Relaxed structures: HfZrO4

One point defect at a time was put into HfZrO4: O vacancy (next to 2 Zr); O vacancy (next to 2 Hf); Hf vacancy. The perfect cell has 24 atoms. Its lattice was held, and the atoms relaxed.

A neutral O vacancy (next to 2 Zr) in HfZrO4 (P-4m2), 24-atom cell, relaxed in PBEsol (VASP):
23
Lattice="0 7.1383 0 -7.1383 0 0 3.5691 -3.5691 5.1539" pbc="T T T"
Hf -3.569 0.025 0.011
Hf -3.569 3.544 0.011
O -5.38 0.077 1.032
O -1.758 0.077 1.032
O -5.38 3.492 1.032
O -1.758 3.492 1.032
O -3.569 1.785 1.513
O -3.569 5.354 1.533
O 0 5.354 1.512
Zr -1.727 1.785 2.546
Zr 1.727 1.785 2.546
Zr -1.768 -1.785 2.602
Zr 1.768 -1.785 2.602
O -1.772 -0.01 3.628
O 1.772 -0.01 3.628
O -1.772 3.579 3.628
O 1.772 3.579 3.628
O 0 -1.785 4.106
O -3.569 1.785 4.116
O 0 1.785 4.112
O -3.569 -1.785 4.202
Hf -3.569 0.032 5.135
Hf -3.569 3.537 5.135
